TiRuAl4 (Amm2)

TiRuAl4 was modelled from TiNiAl4 (Amm2; itself made from TiAl2 by substitution) by replacing Ni by Ru.

Method
r2SCAN: meta-GGA DFT (our DFT code), gave the structure
PBEsol: plane-wave DFT (our DFT code), relaxed for itself

Computing times, on virtual CPUs of a shared AMD EPYC server
Method | k-points | One run
r2SCAN (our DFT code) | 9×9×9 | 62 s on 1 CPU
PBEsol (our DFT code) | 9×9×9 | 49 s on 1 CPU
rMS-RPBEl (VASP) | 9×9×9 | not given
r2SCAN+rVV10 (our DFT code) | 9×9×9 | 26 s on 1 CPU
HSE06 (our DFT code) | 7×7×7 | 74 s on 2 CPUs
HISS (our DFT code) | 7×7×7 | 74 s on 2 CPUs
PBEsol+DMFT (w2dynamics) | 10×10×10 | not given
One run is the wall time to compute the 6-atom cell from scratch, at fixed geometry with those k-points, plus any analysis of its bands, orbitals and charges, which differs between methods. DMFT's k-points and times are for primitive cells, which can have fewer atoms, and one run covers its bands and all the iterations of its loop.

The plasma energy is the unscreened one, from the bands' slopes on the Fermi surface, which was sampled on a fine grid of its own, and not on the k-mesh. It is not the plasmon's energy, which is shifted by transitions between bands. Among metals that have been measured, Drude fits to optical data mostly come within 10% of such values for simple and noble metals. They are up to about 40% lower for transition metals and their compounds, and lower still for strongly correlated ones. The mean over directions is a root mean square. The resistivity is only the part that phonons cause in a perfect, ordered crystal, by the Boltzmann equation with harmonic phonons and no thermal expansion. In tests, half of 74 compounds measured 1.1 to 2 times r2SCAN's value, or 1.2 to 2.1 times PBEsol's, in part from their defects. A quarter measured more, carbides often several times as much, and a few about a third less than was computed. The mean over directions is the inverse of the mean conductivity, and is near a polycrystal's value.

Structure
The crystal is orthorhombic (Amm2). Its primitive cell in extended XYZ format, in Å:
6
Lattice="3.885 0 0 0 1.9843 5.7799 0 -1.9843 5.7799" pbc="T T T"
Al 0 0 5.684
Al 1.942 0 11.476
Al 1.942 0 3.779
Al 1.942 0 7.828
Ti 0 0 1.812
Ru 0 0 9.88

Properties
Property | Method and value
Formation energy (eV/atom) | r2SCAN gives −0.493, PBEsol gives −0.440
Volume per atom (Å³) | r2SCAN gives 14.85, PBEsol gives 14.75
Resistivity from phonons at 300 K (mean over directions), in μΩ cm | r2SCAN gives 19.3, PBEsol gives 19.8
Drude plasma energy (mean over directions), in eV | r2SCAN gives 4.08, PBEsol gives 3.97

It has no band gap in r2SCAN, and the states at the Fermi level are mainly Ti d and Ru d. It has none in HSE06 or HISS either. Dynamical mean-field theory (PBEsol+DMFT in w2dynamics; U = 4.7 eV and J = 0.62 eV on Ru d; U = 3.7 eV and J = 0.57 eV on Ti d) describes the paramagnet at 600 K. Such results depend on U and J. The paramagnet is a Fermi liquid. It has a mass enhancement of 1.2 and no large unscreened d moment.

Stability
At 0 K, r2SCAN finds no imaginary vibration in a supercell of 384 atoms.